In2Al4NSb5 (P3m1)

This crystal was modelled from In2Ga4NAs5 (P3m1; itself made from GaAs by substitution) by replacing As by Sb, then replacing Ga by Al.

We optimised the atoms and lattice with plane-wave PBEsol in VASP, keeping the symmetry. For comparison we relaxed it with the machine-learned potential PET-OMAD-S.

Computing times, on virtual CPUs of a shared server
Method | k-points | One run
PBEsol (VASP) | 9×9×2 | 2.8 min on 4 CPUs
PET-OMAD-S | n/a | under 1 s on 1 CPU
One run is the wall time to compute the 12-atom cell from scratch, at fixed geometry with those k-points, plus any analysis of its bands, orbitals and charges, which differs between methods.

A machine-learned potential finds that this structure, once disturbed, distorts and gains at least 198 meV per atom. The density of states is a broadened average over interpolated bands, and can be 20% or more from the value at the Fermi level itself.

The crystal is trigonal, P3m1 (No. 156), with a = 4.269 Å, c = 20.998 Å. Its sites are N 1b (1/3, 2/3, 0.4562); Al 1b (1/3, 2/3, 0.3682), 1c (2/3, 1/3, 0.4686), 1b (1/3, 2/3, 0.0022), 1c (2/3, 1/3, 0.8298); Sb 1b (1/3, 2/3, 0.1290), 1c (2/3, 1/3, 0.3185), 1c (2/3, 1/3, 0.5958), 1b (1/3, 2/3, 0.7853), 1c (2/3, 1/3, 0.9574); In 1c (2/3, 1/3, 0.1854), 1b (1/3, 2/3, 0.6516).

At 0 K, PET-OMAD-S finds it unstable, with imaginary vibration at the zone centre (down to 205i cm⁻¹). In PBEsol it is unstable against its elements.

Formation energy (eV/atom): PBEsol gives 0.039, PET-OMAD-S gives 0.027
Volume per atom (Å³): PBEsol gives 27.61, PET-OMAD-S gives 27.40
Density of states within 0.4 eV of E_F (states/eV per atom): PBEsol gives 0.15

It has no band gap in PBEsol.